Crystal record: Ti6HfTa2In3 (Cmmm)

Ti6HfTa2In3 was modelled from Ti2NbIn (P4/mmm) by replacing 33.3% of the Nb by Hf in an ordered pattern, then replacing Nb by Ta.

PBEsol: plane-wave DFT (our DFT code), gave the structure
HSE06: hybrid DFT (our DFT code), relaxed for itself
PET-OMat-S: machine-learned potential, relaxed for itself

Computing times, on virtual CPUs of a shared AMD EPYC server
Method | k-points | One run
PBEsol (our DFT code) | 6×5×6 | 65 s on 1 CPU
r2SCAN (our DFT code) | 6×5×6 | 61 s on 1 CPU
mBEEF (VASP) | 6×5×6 | not given
HSE06 (our DFT code) | 6×5×6 | 63 s on 8 CPUs
PET-OMat-S | n/a | under 1 s on 1 CPU
PBEsol+DMFT (w2dynamics) | 8×6×8 | not given
One run is the wall time to compute the 12-atom cell from scratch, at fixed geometry with those k-points, plus any analysis of its bands, orbitals and charges, which differs between methods. DMFT's k-points and times are for primitive cells, which can have fewer atoms, and one run covers its bands and all the iterations of its loop.

PBEsol: This metal's shear constants change too much with the k-mesh or smearing to give. HSE06 tends to make a metal's bands too wide and its moments too large, so a GGA is often nearer to measurement. The density of states is a broadened average over interpolated bands, and can be 20% or more from the value at the Fermi level itself.

Property | Method and value
Formation energy (eV/atom) | PBEsol gives −0.138, HSE06 gives −0.124, PET-OMat-S gives −0.112
Volume per atom (Å³) | PBEsol gives 18.10, HSE06 gives 18.61, PET-OMat-S gives 18.90
Bulk modulus (GPa) | PBEsol gives 119, PET-OMat-S gives 106
Density of states within 0.4 eV of E_F (states/eV per atom) | PBEsol gives 1.17, HSE06 gives 0.71

It has no band gap in PBEsol, and the states at the Fermi level are mainly Ti d. It has none in HSE06 either. Dynamical mean-field theory (PBEsol+DMFT in w2dynamics; U = 3.7 eV and J = 0.57 eV on Ti d) describes the paramagnet at 600 K. Such results depend on U and J. The paramagnet is a Fermi liquid. It has a mass enhancement of 1.1 and no large unscreened d moment.

At 0 K, PBEsol finds no imaginary vibration at the zone centre, though HSE06 finds it unstable, with imaginary vibration at the zone centre (down to 42i cm⁻¹).

The crystal is orthorhombic (Cmmm). Its primitive cell in extended XYZ format, in Å:
12
Lattice="1.5021 -4.4862 0 0 0 -6.4821 5.9652 4.4919 0" pbc="T T T"
Ti 0 0 -4.933
Ti 4.416 1.478 -4.984
Ti 3.052 -1.473 -4.984
Ti 0 0 -1.549
Ti 4.416 1.478 -1.498
Ti 3.052 -1.473 -1.498
Hf 0.751 -2.243 0
Ta 5.281 -0.726 0
Ta 2.186 0.732 0
In 0.751 -2.243 -3.241
In 5.244 -0.739 -3.241
In 2.224 0.745 -3.241